Crystal record: SnAl3 (Cmmm)

SnAl3 was built from InAl3 (Cmmm; itself made from Al by substitution) by replacing In by Sn.

Method
Structure relaxed by PBEsol in the program VASP. Relaxed separately: the machine-learned potential PET-OMat-S and PBE (Quantum ESPRESSO).

Computing times, on virtual CPUs of a shared server
Method | k-points | One run
PBEsol (VASP) | 8×8×13 | not given
PBE (Quantum ESPRESSO) | 8×8×13 | 78 s on 1 CPU
r2SCAN (GPAW) | 8×8×13 | not given
PET-OMat-S | n/a | under 1 s on 1 CPU
One run is the wall time to compute the 4-atom cell from scratch, at fixed geometry with those k-points, plus any analysis of its bands, orbitals and charges, which differs between methods.

The density of states is a broadened average over interpolated bands, and can be 20% or more from the value at the Fermi level itself. The Fermi velocity is from interpolated bands, which at times puts it 10 to 20% too low.

Structure
The crystal is orthorhombic (Cmmm). Its primitive cell in POSCAR format:
SnAl3
1.0
2.9713 -4.1819 0
2.9713 4.1819 0
0 0 3.0866
Al Sn
3 1
Direct
0 0 0
0 0.5 0.5
0.5 0 0.5
0.5 0.5 0

Properties
Property | PBEsol | PET-OMat-S | PBE
Formation energy (eV/atom) | 0.138 | 0.146 | 0.174
Volume per atom (Å³) | 19.18 | 19.82 | 19.79
Bulk modulus (GPa) | 65 | 59 | n/a
Density of states at E_F (states/eV per atom) | 0.46 | n/a | 0.47
Shear modulus (GPa) | 11 | 23 | n/a
Debye temperature from elasticity (K) | 197 | 288 | n/a
Highest phonon at Γ (cm⁻¹) | 254 | 241 | n/a
Mean Fermi velocity (10⁵ m/s) | 11.2 | n/a | 11.1

It has no band gap in PBEsol. With 11×11×17 k-points in place of 8×8×13, PBEsol gives a mean Fermi velocity of 12.2 × 10⁵ m/s.

Stability
At 0 K, PBEsol finds no imaginary vibration at the zone centre. In PBEsol it is unstable against its elements.